Pd8Al2Sb (C2/m)

The starting structure is a calculated one from the Alexandria database (agm003532732).

We optimised the atoms and lattice with plane-wave r2SCAN in our DFT code, keeping the symmetry. We then ran the hybrid HSE06 (our DFT code) on the result. For comparison we relaxed it with PBEsol (our DFT code) and the machine-learned potential PET-MAD-S 1.6.

Computing times, on virtual CPUs of a shared AMD EPYC server
Method | k-points | One run
r2SCAN (our DFT code) | 9×9×6 | 2.2 min on 2 CPUs
r2SCAN (VASP) | 9×9×6 | not given
PBEsol (our DFT code) | 9×9×6 | 94 s on 2 CPUs
r2SCAN+SOC (our DFT code) | 9×9×6 | 3 min on 6 CPUs
HSE06 (our DFT code) | 9×9×6 | 68 s on 16 CPUs
PET-MAD-S 1.6 | n/a | under 1 s on 1 CPU
One run is the wall time to compute the 11-atom cell from scratch, at fixed geometry with those k-points, plus any analysis of its bands, orbitals and charges, which differs between methods.

HSE06 tends to make a metal's bands too wide and its moments too large, so a GGA is often nearer to measurement. The density of states is a broadened average over interpolated bands, and can be 20% or more from the value at the Fermi level itself.

Property | r2SCAN | HSE06 | PBEsol | PET-MAD-S 1.6
Formation energy (eV/atom) | −0.601 | n/a | −0.599 | −0.615
Volume per atom (Å³) | 15.35 | n/a | 14.97 | 15.29
Bulk modulus (GPa) | n/a | n/a | 166 | 138
Density of states within 0.4 eV of E_F (states/eV per atom) | 0.38 | 0.31 | 0.43 | n/a
Shear modulus (GPa) | n/a | n/a | 42 | 37
Debye temperature from elasticity (K) | n/a | n/a | 276 | 259
Highest phonon at Γ (cm⁻¹) | n/a | n/a | 337 | 327

It has no band gap in r2SCAN. It has none in HSE06 either.

At 0 K, PBEsol finds no imaginary vibration at the zone centre.

The crystal is monoclinic (C2/m). Its primitive cell in extended XYZ format, in Å:
11
Lattice="7.0755 -2.0366 -0.0196 7.0755 2.0366 -0.0196 -1.9721 0 5.864" pbc="T T T"
Al 3.602 0 1.899
Al 8.577 0 3.926
Pd 0.493 0 2.751
Pd 11.686 0 3.074
Pd 0.623 0 5.505
Pd 11.556 0 0.319
Pd 3.099 0 4.319
Pd 9.08 0 1.506
Pd 6.097 0 1.469
Pd 6.082 0 4.355
Sb 0 0 0